Relaxed structures: Ni3Cu3Sn2

Biaxial strain was applied to Ni3Cu3Sn2 in the (001) plane. Positive strain is tensile. Indices refer to the conventional cell of the ordered crystal (Pmm2). The atoms and the rest of the lattice relaxed, so that the only stress is the imposed one.

Ni3Cu3Sn2 (Pmm2), relaxed in PBEsol (SIESTA):
{"group": "Pmm2", "cell": {"a": 4.254, "b": 5.362, "c": 4.621}, "sites": [["Cu", "1b", 0, 0.5, 0.7051], ["Cu", "2g", 0, 0.2452, 0.1575], ["Ni", "1c", 0.5, 0, 0.3151], ["Ni", "2h", 0.5, 0.2488, 0.8348], ["Sn", "1a", 0, 0, 0.661], ["Sn", "1d", 0.5, 0.5, 0.3342]]}

Ni3Cu3Sn2 (Pmm2), -1% biaxial strain in the (001) plane, relaxed in PBE (Quantum ESPRESSO) (doubtful):
{"group": "Pmm2", "cell": {"a": 4.265, "b": 5.375, "c": 4.746}, "sites": [["Cu", "1b", 0, 0.5, 0.7027], ["Cu", "2g", 0, 0.2435, 0.1545], ["Ni", "1c", 0.5, 0, 0.3183], ["Ni", "2h", 0.5, 0.2489, 0.8372], ["Sn", "1a", 0, 0, 0.6583], ["Sn", "1d", 0.5, 0.5, 0.3373]]}

Ni3Cu3Sn2 (Pmm2), -1% biaxial strain in the (001) plane, relaxed in PBEsol (SIESTA):
{"group": "Pmm2", "cell": {"a": 4.213, "b": 5.308, "c": 4.681}, "sites": [["Cu", "1b", 0, 0.5, 0.7081], ["Cu", "2g", 0, 0.2438, 0.1534], ["Ni", "1c", 0.5, 0, 0.3148], ["Ni", "2h", 0.5, 0.2487, 0.8377], ["Sn", "1a", 0, 0, 0.6567], ["Sn", "1d", 0.5, 0.5, 0.3382]]}

Ni3Cu3Sn2 (Pmm2), -0.5% biaxial strain in the (001) plane, relaxed in PBE (Quantum ESPRESSO) (doubtful):
{"group": "Pmm2", "cell": {"a": 4.287, "b": 5.402, "c": 4.711}, "sites": [["Cu", "1b", 0, 0.5, 0.7014], ["Cu", "2g", 0, 0.244, 0.1564], ["Ni", "1c", 0.5, 0, 0.3184], ["Ni", "2h", 0.5, 0.2486, 0.8358], ["Sn", "1a", 0, 0, 0.6603], ["Sn", "1d", 0.5, 0.5, 0.3353]]}

Ni3Cu3Sn2 (Pmm2), -0.5% biaxial strain in the (001) plane, relaxed in PBEsol (SIESTA):
{"group": "Pmm2", "cell": {"a": 4.234, "b": 5.334, "c": 4.649}, "sites": [["Cu", "1b", 0, 0.5, 0.7063], ["Cu", "2g", 0, 0.2444, 0.1556], ["Ni", "1c", 0.5, 0, 0.3155], ["Ni", "2h", 0.5, 0.2489, 0.8361], ["Sn", "1a", 0, 0, 0.6591], ["Sn", "1d", 0.5, 0.5, 0.3359]]}

Ni3Cu3Sn2 (Pmm2), +0.5% biaxial strain in the (001) plane, relaxed in PBE (Quantum ESPRESSO) (doubtful):
{"group": "Pmm2", "cell": {"a": 4.33, "b": 5.457, "c": 4.65}, "sites": [["Cu", "1b", 0, 0.5, 0.6996], ["Cu", "2g", 0, 0.2453, 0.16], ["Ni", "1c", 0.5, 0, 0.3179], ["Ni", "2h", 0.5, 0.2481, 0.8333], ["Sn", "1a", 0, 0, 0.6641], ["Sn", "1d", 0.5, 0.5, 0.3319]]}

Ni3Cu3Sn2 (Pmm2), +0.5% biaxial strain in the (001) plane, relaxed in PBEsol (SIESTA):
{"group": "Pmm2", "cell": {"a": 4.277, "b": 5.388, "c": 4.589}, "sites": [["Cu", "1b", 0, 0.5, 0.7044], ["Cu", "2g", 0, 0.2461, 0.1598], ["Ni", "1c", 0.5, 0, 0.314], ["Ni", "2h", 0.5, 0.2478, 0.8334], ["Sn", "1a", 0, 0, 0.6631], ["Sn", "1d", 0.5, 0.5, 0.3323]]}

Ni3Cu3Sn2 (Pmm2), +1% biaxial strain in the (001) plane, relaxed in PBE (Quantum ESPRESSO) (doubtful):
{"group": "Pmm2", "cell": {"a": 4.351, "b": 5.484, "c": 4.626}, "sites": [["Cu", "1b", 0, 0.5, 0.6989], ["Cu", "2g", 0, 0.2461, 0.1617], ["Ni", "1c", 0.5, 0, 0.3176], ["Ni", "2h", 0.5, 0.2478, 0.832], ["Sn", "1a", 0, 0, 0.6659], ["Sn", "1d", 0.5, 0.5, 0.3303]]}

Ni3Cu3Sn2 (Pmm2), +1% biaxial strain in the (001) plane, relaxed in PBEsol (SIESTA):
{"group": "Pmm2", "cell": {"a": 4.298, "b": 5.415, "c": 4.56}, "sites": [["Cu", "1b", 0, 0.5, 0.7038], ["Cu", "2g", 0, 0.2465, 0.1617], ["Ni", "1c", 0.5, 0, 0.3131], ["Ni", "2h", 0.5, 0.2473, 0.8321], ["Sn", "1a", 0, 0, 0.665], ["Sn", "1d", 0.5, 0.5, 0.3304]]}

Ni3Cu3Sn2 (Pmm2), +1% biaxial strain in the (001) plane, other dimensions held, relaxed in PBE (Quantum ESPRESSO) (doubtful):
{"group": "Pmm2", "cell": {"a": 4.351, "b": 5.484, "c": 4.68}, "sites": [["Cu", "1b", 0, 0.5, 0.7007], ["Cu", "2g", 0, 0.2448, 0.1594], ["Ni", "1c", 0.5, 0, 0.3181], ["Ni", "2h", 0.5, 0.248, 0.8334], ["Sn", "1a", 0, 0, 0.6637], ["Sn", "1d", 0.5, 0.5, 0.3319]]}

Ni3Cu3Sn2 (Pmm2), +1% biaxial strain in the (001) plane, other dimensions held, relaxed in PBEsol (SIESTA):
{"group": "Pmm2", "cell": {"a": 4.298, "b": 5.415, "c": 4.62}, "sites": [["Cu", "1b", 0, 0.5, 0.7055], ["Cu", "2g", 0, 0.2453, 0.1587], ["Ni", "1c", 0.5, 0, 0.3149], ["Ni", "2h", 0.5, 0.2473, 0.8337], ["Sn", "1a", 0, 0, 0.6622], ["Sn", "1d", 0.5, 0.5, 0.3325]]}
